Computed properties of BaRhBiO6 (P-31c)

This crystal was built from BaRhBiO6 (P312) by rearranging the Rh and Bi atoms into a pattern of space group P-31c.

How was it computed?
r2SCAN: meta-GGA DFT (VASP), gave the structure
HSE06: hybrid DFT (VASP), at the r2SCAN geometry
PBEsol: plane-wave DFT (Quantum ESPRESSO), relaxed for itself
MACE-MPA-0: machine-learned potential, relaxed for itself

Computing times, on virtual CPUs of a shared Intel Xeon server
Method | k-points | One run
r2SCAN (VASP) | 7×7×3 | not given
PBEsol (Quantum ESPRESSO) | 7×7×3 | 5.4 min on 16 CPUs
HSE06 (VASP) | 4×4×2 | not given
MACE-MPA-0 | n/a | under 1 s on 1 CPU
PBEsol+DMFT (w2dynamics) | 8×8×4 | not given
One run is the wall time to compute the 18-atom cell from scratch, at fixed geometry with those k-points, plus any analysis of its bands, orbitals and charges, which differs between methods. DMFT's k-points and times are for primitive cells, which can have fewer atoms, and one run covers its bands and all the iterations of its loop.

Spin-orbit coupling is left out of the properties listed below, though the crystal holds Bi. Bulk BaRhBiO6 (P-31c order) was computed with parallel spins. At its relaxed geometry under PBEsol, one antiparallel start ends within 15 meV per magnetic atom, so the true order is left open. That test may not hold for r2SCAN, which finds much larger moments.

Where are the atoms?
Trigonal, P-31c (No. 163), with a = 5.439 Å, c = 11.413 Å
O 12i (0.3969, 0.0243, 0.3501)
Rh 2d (2/3, 1/3, 1/4)
Bi 2c (1/3, 2/3, 1/4)
Ba 2b (0, 0, 0)

Ba has 6 O at 2.71 Å; Bi has 6 O at 2.13 Å; Rh has 6 O at 1.95 Å.

What does the calculation predict?
Property | r2SCAN | HSE06 | PBEsol | MACE-MPA-0
Band gap (eV) | 0.13 | 1.30 | 0.00 | n/a
Formation energy (eV/atom) | −1.429 | n/a | −1.295 | −1.430
Spin moment per atom (μB) | 0.22 | 0.22 | 0.22 | n/a
Volume per atom (Å³) | 16.24 | n/a | 16.17 | 17.21
Bulk modulus (GPa) | n/a | n/a | n/a | 67

The r2SCAN gap is so narrow that the bands may be crossed or inverted. Dynamical mean-field theory (PBEsol+DMFT in w2dynamics; U = 4.5 eV and J = 0.67 eV on Rh d; a static U of 8 eV on O p) describes the paramagnet at 600 K. Such results depend on U and J, and some true Mott insulators stay metals. The paramagnet is a bad metal, in which d electrons of Rh scatter too strongly to form quasiparticles, so it has no mass enhancement. It has unscreened d moments of up to 1.3 μB.

What is known of its stability?
At 0 K, MACE-MPA-0 finds no imaginary vibration in a supercell of 72 atoms.